Crystal record: In2CoSn (P3m1)

In2CoSn was built from Ag2CuSn (P3m1; itself made from Ag3Sn by substitution) by replacing Ag by In, then replacing Cu by Co.

Method
The geometry is from PBE (VASP, 500 eV cutoff) under symmetry constraints. Values from the machine-learned potential SevenNet-l3i5 follow a separate relaxation.

Computing times, on virtual CPUs of a shared server
Method | k-points | One run
PBE (VASP) | 13×13×4 | 6 min on 2 CPUs
SevenNet-l3i5 | n/a | under 1 s on 1 CPU
One run is the wall time to compute the 4-atom cell from scratch, at fixed geometry with those k-points, plus any analysis of its bands, orbitals and charges, which differs between methods.

A machine-learned potential finds that this structure, once disturbed, distorts and gains at least 111 meV per atom. The density of states is a broadened average over interpolated bands, and can be 20% or more from the value at the Fermi level itself. In a related crystal, the mean Fermi velocity still moved on a denser k-mesh. The Fermi velocity is from interpolated bands, which at times puts it 10 to 20% too low. Bulk In2CoSn was computed with parallel spins. At its relaxed geometry under PBE, the lower of two antiparallel starts ends about 15 meV per magnetic atom higher, and no other order was tried.

Properties
Property | Method and value
Formation energy (eV/atom) | PBE gives 0.183, SevenNet-l3i5 gives 0.154
Spin moment per atom (μB) | PBE gives 0.19
Volume per atom (Å³) | PBE gives 22.32, SevenNet-l3i5 gives 21.77
Density of states at E_F (states/eV per atom) | PBE gives 0.78
Mean Fermi velocity (10⁵ m/s) | PBE gives 4.0

It has no band gap in PBE, and the states at the Fermi level are mainly Co d.

Stability
At 0 K, SevenNet-l3i5 finds a vibration that is very soft or unstable. In PBE it is unstable against its elements.

Structure
The crystal is trigonal (P3m1). Its primitive cell in extended XYZ format, in Å:
4
Lattice="3.3399 0 0 -1.6699 2.8924 0 0 0 9.241" pbc="T T T"
Co 0 0 2.283
In 0 1.928 4.147
In 0 0 6.911
Sn 0 1.928 0.52